Relaxed structures: SnSi3CGe3

One point defect at a time was put into SnSi3CGe3: Sn-on-Si antisite (next to 2 C); Si-on-Sn antisite. The perfect cell has 32 atoms. Its lattice was held, and the atoms relaxed.

SnSi3CGe3 (Pmm2), relaxed in PBEsol (VASP):
{"group": "Pmm2", "cell": {"a": 3.684, "b": 7.781, "c": 5.332}, "sites": [["C", "1c", 0.5, 0, 0.2481], ["Ge", "1d", 0.5, 0.5, 0.3026], ["Ge", "2g", 0, 0.2046, 0.7439], ["Si", "1a", 0, 0, 0.073], ["Si", "2h", 0.5, 0.1984, 0.4681], ["Sn", "1b", 0, 0.5, 0.9522]]}

A neutral Si-on-Sn antisite in SnSi3CGe3 (Pmm2), 32-atom cell, relaxed in r2SCAN (VASP):
{"group": "Fmm2", "cell": {"a": 15.034, "b": 15.419, "c": 10.698}, "sites": [["C", "16e", 0.1223, 0.249, 0.6226], ["Ge", "8c", 0, 0.1357, 0.3708], ["Ge", "8c", 0, 0.1463, 0.8785], ["Ge", "8d", 0.1172, 0, 0.1159], ["Ge", "8d", 0.1267, 0, 0.6038], ["Ge", "16e", 0.249, 0.1452, 0.8815], ["Si", "4a", 0, 0, 0.2645], ["Si", "8b", 0.25, 0.25, 0.2172], ["Si", "8c", 0, 0.2481, 0.2167], ["Si", "16e", 0.1232, 0.1486, 0.016], ["Si", "16e", 0.1236, 0.148, 0.5114], ["Sn", "4a", 0, 0, 0.766], ["Sn", "8d", 0.2492, 0, 0.2691]]}

A neutral Si-on-Sn antisite in SnSi3CGe3 (Pmm2), 32-atom cell, relaxed in PBEsol (VASP):
{"group": "Fmm2", "cell": {"a": 14.738, "b": 15.563, "c": 10.664}, "sites": [["C", "16e", 0.123, 0.2491, 0.624], ["Ge", "8c", 0, 0.1366, 0.3697], ["Ge", "8c", 0, 0.1476, 0.8774], ["Ge", "8d", 0.1169, 0, 0.1126], ["Ge", "8d", 0.1266, 0, 0.5996], ["Ge", "16e", 0.2491, 0.1467, 0.8795], ["Si", "4a", 0, 0, 0.2684], ["Si", "8b", 0.25, 0.25, 0.2141], ["Si", "8c", 0, 0.2479, 0.2151], ["Si", "16e", 0.1234, 0.1493, 0.0179], ["Si", "16e", 0.1235, 0.1491, 0.5131], ["Sn", "4a", 0, 0, 0.7704], ["Sn", "8d", 0.2498, 0, 0.2731]]}
